Crystal record: Mn5Hg (Cmmm)

This crystal was built from Fe5Zn (Cmmm) by replacing Zn by Hg, then replacing Fe by Mn.

PBEsol: plane-wave DFT (our DFT code), gave the structure
MACE-MPA-0: machine-learned potential, relaxed for itself

Computing times, on virtual CPUs of a shared AMD EPYC server
Method | k-points | One run
PBEsol (our DFT code) | 9×9×12 | 1.8 min on 1 CPU
MACE-MPA-0 | n/a | under 1 s on 1 CPU
PBEsol+DMFT (w2dynamics) | 10×10×10 | not given
One run is the wall time to compute the 6-atom cell from scratch, at fixed geometry with those k-points, plus any analysis of its bands, orbitals and charges, which differs between methods. DMFT's k-points and times are for primitive cells, which can have fewer atoms, and one run covers its bands and all the iterations of its loop.

The cell's proportions changed by 45% as it relaxed. The formation energy's elemental references include antiferromagnetic fcc Mn. The density of states is a broadened average over interpolated bands, and can be 20% or more from the value at the Fermi level itself. Bulk Mn5Hg was computed with parallel spins. At its relaxed geometry under PBEsol, the lower of two antiparallel starts ends within 15 meV per magnetic atom, so the true order is left open.

The crystal is orthorhombic (Cmmm). Its primitive cell in extended XYZ format, in Å:
6
Lattice="1.8937 -5.1555 0 1.8937 5.1555 0 0 0 3.7898" pbc="T T T"
Mn 0 0 0
Mn 1.894 -1.95 0
Mn 1.894 1.95 0
Mn 1.894 -3.204 1.895
Mn 1.894 3.204 1.895
Hg 1.894 0 1.895

Formation energy (eV/atom): PBEsol gives 0.239, MACE-MPA-0 gives 0.259
Spin moment per atom (μB): PBEsol gives 0.54
Volume per atom (Å³): PBEsol gives 12.33, MACE-MPA-0 gives 13.36
Bulk modulus (GPa): PBEsol gives 184, MACE-MPA-0 gives 109
Density of states at E_F (states/eV per atom): PBEsol gives 0.97
Shear modulus (GPa): PBEsol gives 98, MACE-MPA-0 gives 59

It has no band gap in PBEsol, and the states at the Fermi level are mainly Mn d. mBEEF in the program VASP has no result, as it failed a test of convergence. r2SCAN in our DFT code has no result, as it relaxes the crystal to another structure. Dynamical mean-field theory (PBEsol+DMFT in w2dynamics; U = 6 eV and J = 0.76 eV on Mn d) describes the paramagnet at 600 K. Such results depend on U and J. The paramagnet is a bad metal, in which d electrons of Mn scatter too strongly to form quasiparticles, so it has no mass enhancement. It has unscreened d moments of up to 3.3 μB.

At 0 K, PBEsol finds no imaginary vibration at the zone centre. In PBEsol it is unstable against its elements.